Relaxed structures: Ti2WMoS2Se6

Biaxial strain was applied to Ti2WMoS2Se6 in the (010) plane. Positive strain is tensile. Indices refer to the conventional cell of the ordered crystal (Pmm2). The atoms and the rest of the lattice relaxed, so that the only stress is the imposed one.

Ti2WMoS2Se6 (Pmm2), relaxed in HSE06+D3(BJ):
{"group": "Pmm2", "cell": {"a": 3.26, "b": 12.164, "c": 5.754}, "sites": [["Mo", "1b", 0, 0.5, 0.3501], ["S", "2g", 0, 0.3736, 0.6677], ["Se", "2g", 0, 0.1385, 0.3318], ["Se", "2h", 0.5, 0.1317, 0.8325], ["Se", "2h", 0.5, 0.3697, 0.1688], ["Ti", "1c", 0.5, 0, 0.1852], ["Ti", "1d", 0.5, 0.5, 0.8095], ["W", "1a", 0, 0, 0.6536]]}

Ti2WMoS2Se6 (Pmm2), -2% biaxial strain in the (010) plane, relaxed in r2SCAN+D3(BJ):
{"group": "Pmm2", "cell": {"a": 3.256, "b": 12.785, "c": 5.737}, "sites": [["Mo", "1b", 0, 0.5, 0.347], ["S", "2g", 0, 0.3787, 0.6674], ["Se", "2g", 0, 0.1332, 0.3328], ["Se", "2h", 0.5, 0.1273, 0.833], ["Se", "2h", 0.5, 0.3732, 0.1678], ["Ti", "1c", 0.5, 0, 0.1833], ["Ti", "1d", 0.5, 0.5, 0.8115], ["W", "1a", 0, 0, 0.6561]]}

Ti2WMoS2Se6 (Pmm2), -2% biaxial strain in the (010) plane, relaxed in rVV10:
{"group": "Pmm2", "cell": {"a": 3.307, "b": 12.9, "c": 5.824}, "sites": [["Mo", "1b", 0, 0.5, 0.3476], ["S", "2g", 0, 0.3784, 0.6686], ["Se", "2g", 0, 0.1341, 0.3317], ["Se", "2h", 0.5, 0.1289, 0.8327], ["Se", "2h", 0.5, 0.372, 0.168], ["Ti", "1c", 0.5, 0, 0.1813], ["Ti", "1d", 0.5, 0.5, 0.8125], ["W", "1a", 0, 0, 0.6566]]}

Ti2WMoS2Se6 (Pmm2), -2% biaxial strain in the (010) plane, relaxed in HSE06+D3(BJ):
{"group": "Pmm2", "cell": {"a": 3.196, "b": 12.288, "c": 5.638}, "sites": [["Mo", "1b", 0, 0.5, 0.3476], ["S", "2g", 0, 0.3735, 0.6675], ["Se", "2g", 0, 0.1388, 0.3324], ["Se", "2h", 0.5, 0.1321, 0.8344], ["Se", "2h", 0.5, 0.3691, 0.167], ["Ti", "1c", 0.5, 0, 0.1849], ["Ti", "1d", 0.5, 0.5, 0.8096], ["W", "1a", 0, 0, 0.6554]]}

Ti2WMoS2Se6 (Pmm2), -1% biaxial strain in the (010) plane, relaxed in r2SCAN+D3(BJ):
{"group": "Pmm2", "cell": {"a": 3.289, "b": 12.727, "c": 5.796}, "sites": [["Mo", "1b", 0, 0.5, 0.3478], ["S", "2g", 0, 0.3788, 0.6672], ["Se", "2g", 0, 0.1329, 0.3331], ["Se", "2h", 0.5, 0.1272, 0.8323], ["Se", "2h", 0.5, 0.3735, 0.1685], ["Ti", "1c", 0.5, 0, 0.1832], ["Ti", "1d", 0.5, 0.5, 0.811], ["W", "1a", 0, 0, 0.6559]]}

Ti2WMoS2Se6 (Pmm2), -1% biaxial strain in the (010) plane, relaxed in rVV10:
{"group": "Pmm2", "cell": {"a": 3.341, "b": 12.82, "c": 5.883}, "sites": [["Mo", "1b", 0, 0.5, 0.3491], ["S", "2g", 0, 0.3782, 0.6688], ["Se", "2g", 0, 0.134, 0.3315], ["Se", "2h", 0.5, 0.1289, 0.8316], ["Se", "2h", 0.5, 0.3723, 0.169], ["Ti", "1c", 0.5, 0, 0.181], ["Ti", "1d", 0.5, 0.5, 0.8122], ["W", "1a", 0, 0, 0.6558]]}

Ti2WMoS2Se6 (Pmm2), -1% biaxial strain in the (010) plane, relaxed in HSE06+D3(BJ):
{"group": "Pmm2", "cell": {"a": 3.228, "b": 12.22, "c": 5.696}, "sites": [["Mo", "1b", 0, 0.5, 0.3488], ["S", "2g", 0, 0.3735, 0.6675], ["Se", "2g", 0, 0.1387, 0.3322], ["Se", "2h", 0.5, 0.1319, 0.8336], ["Se", "2h", 0.5, 0.3694, 0.1677], ["Ti", "1c", 0.5, 0, 0.1853], ["Ti", "1d", 0.5, 0.5, 0.8092], ["W", "1a", 0, 0, 0.6545]]}

Ti2WMoS2Se6 (Pmm2), +1% biaxial strain in the (010) plane, relaxed in r2SCAN+D3(BJ):
{"group": "Pmm2", "cell": {"a": 3.356, "b": 12.563, "c": 5.913}, "sites": [["Mo", "1b", 0, 0.5, 0.3505], ["S", "2g", 0, 0.3786, 0.6677], ["Se", "2g", 0, 0.1327, 0.3326], ["Se", "2h", 0.5, 0.1273, 0.8296], ["Se", "2h", 0.5, 0.3738, 0.1709], ["Ti", "1c", 0.5, 0, 0.182], ["Ti", "1d", 0.5, 0.5, 0.8112], ["W", "1a", 0, 0, 0.6546]]}

Ti2WMoS2Se6 (Pmm2), +1% biaxial strain in the (010) plane, relaxed in rVV10:
{"group": "Pmm2", "cell": {"a": 3.408, "b": 12.64, "c": 6.002}, "sites": [["Mo", "1b", 0, 0.5, 0.3521], ["S", "2g", 0, 0.3779, 0.6694], ["Se", "2g", 0, 0.1339, 0.3309], ["Se", "2h", 0.5, 0.1291, 0.8291], ["Se", "2h", 0.5, 0.3725, 0.1713], ["Ti", "1c", 0.5, 0, 0.1797], ["Ti", "1d", 0.5, 0.5, 0.8122], ["W", "1a", 0, 0, 0.6545]]}

Ti2WMoS2Se6 (Pmm2), +1% biaxial strain in the (010) plane, relaxed in HSE06+D3(BJ):
{"group": "Pmm2", "cell": {"a": 3.294, "b": 12.108, "c": 5.811}, "sites": [["Mo", "1b", 0, 0.5, 0.3516], ["S", "2g", 0, 0.3738, 0.6683], ["Se", "2g", 0, 0.1381, 0.3314], ["Se", "2h", 0.5, 0.1315, 0.831], ["Se", "2h", 0.5, 0.37, 0.1701], ["Ti", "1c", 0.5, 0, 0.1845], ["Ti", "1d", 0.5, 0.5, 0.8097], ["W", "1a", 0, 0, 0.6526]]}

Ti2WMoS2Se6 (Pmm2), +2% biaxial strain in the (010) plane, relaxed in r2SCAN+D3(BJ):
{"group": "Pmm2", "cell": {"a": 3.389, "b": 12.49, "c": 5.971}, "sites": [["Mo", "1b", 0, 0.5, 0.3518], ["S", "2g", 0, 0.3786, 0.6678], ["Se", "2g", 0, 0.1325, 0.3324], ["Se", "2h", 0.5, 0.1274, 0.8283], ["Se", "2h", 0.5, 0.3739, 0.1721], ["Ti", "1c", 0.5, 0, 0.1815], ["Ti", "1d", 0.5, 0.5, 0.8113], ["W", "1a", 0, 0, 0.6541]]}

Ti2WMoS2Se6 (Pmm2), +2% biaxial strain in the (010) plane, relaxed in rVV10:
{"group": "Pmm2", "cell": {"a": 3.442, "b": 12.563, "c": 6.061}, "sites": [["Mo", "1b", 0, 0.5, 0.3538], ["S", "2g", 0, 0.3778, 0.67], ["Se", "2g", 0, 0.1336, 0.3304], ["Se", "2h", 0.5, 0.1293, 0.8273], ["Se", "2h", 0.5, 0.3726, 0.173], ["Ti", "1c", 0.5, 0, 0.1781], ["Ti", "1d", 0.5, 0.5, 0.8128], ["W", "1a", 0, 0, 0.654]]}

Ti2WMoS2Se6 (Pmm2), +2% biaxial strain in the (010) plane, relaxed in HSE06+D3(BJ):
{"group": "Pmm2", "cell": {"a": 3.326, "b": 12.059, "c": 5.868}, "sites": [["Mo", "1b", 0, 0.5, 0.3524], ["S", "2g", 0, 0.3741, 0.6681], ["Se", "2g", 0, 0.1377, 0.3315], ["Se", "2h", 0.5, 0.1313, 0.8301], ["Se", "2h", 0.5, 0.3703, 0.171], ["Ti", "1c", 0.5, 0, 0.1841], ["Ti", "1d", 0.5, 0.5, 0.8096], ["W", "1a", 0, 0, 0.6524]]}

Ti2WMoS2Se6 (Pmm2), +2% biaxial strain in the (010) plane, other dimensions held, relaxed in r2SCAN+D3(BJ):
{"group": "Pmm2", "cell": {"a": 3.389, "b": 12.661, "c": 5.971}, "sites": [["Mo", "1b", 0, 0.5, 0.351], ["S", "2g", 0, 0.3801, 0.6674], ["Se", "2g", 0, 0.131, 0.3329], ["Se", "2h", 0.5, 0.1258, 0.8287], ["Se", "2h", 0.5, 0.3752, 0.1718], ["Ti", "1c", 0.5, 0, 0.1821], ["Ti", "1d", 0.5, 0.5, 0.8109], ["W", "1a", 0, 0, 0.6545]]}

Ti2WMoS2Se6 (Pmm2), +2% biaxial strain in the (010) plane, other dimensions held, relaxed in rVV10:
{"group": "Pmm2", "cell": {"a": 3.442, "b": 12.727, "c": 6.061}, "sites": [["Mo", "1b", 0, 0.5, 0.3527], ["S", "2g", 0, 0.3793, 0.6691], ["Se", "2g", 0, 0.1323, 0.3313], ["Se", "2h", 0.5, 0.1277, 0.8282], ["Se", "2h", 0.5, 0.3739, 0.1722], ["Ti", "1c", 0.5, 0, 0.1795], ["Ti", "1d", 0.5, 0.5, 0.8118], ["W", "1a", 0, 0, 0.6545]]}

Ti2WMoS2Se6 (Pmm2), +2% biaxial strain in the (010) plane, other dimensions held, relaxed in HSE06+D3(BJ):
{"group": "Pmm2", "cell": {"a": 3.326, "b": 12.161, "c": 5.868}, "sites": [["Mo", "1b", 0, 0.5, 0.3519], ["S", "2g", 0, 0.375, 0.6678], ["Se", "2g", 0, 0.1368, 0.3318], ["Se", "2h", 0.5, 0.1304, 0.8304], ["Se", "2h", 0.5, 0.3711, 0.1708], ["Ti", "1c", 0.5, 0, 0.1846], ["Ti", "1d", 0.5, 0.5, 0.8092], ["W", "1a", 0, 0, 0.6527]]}
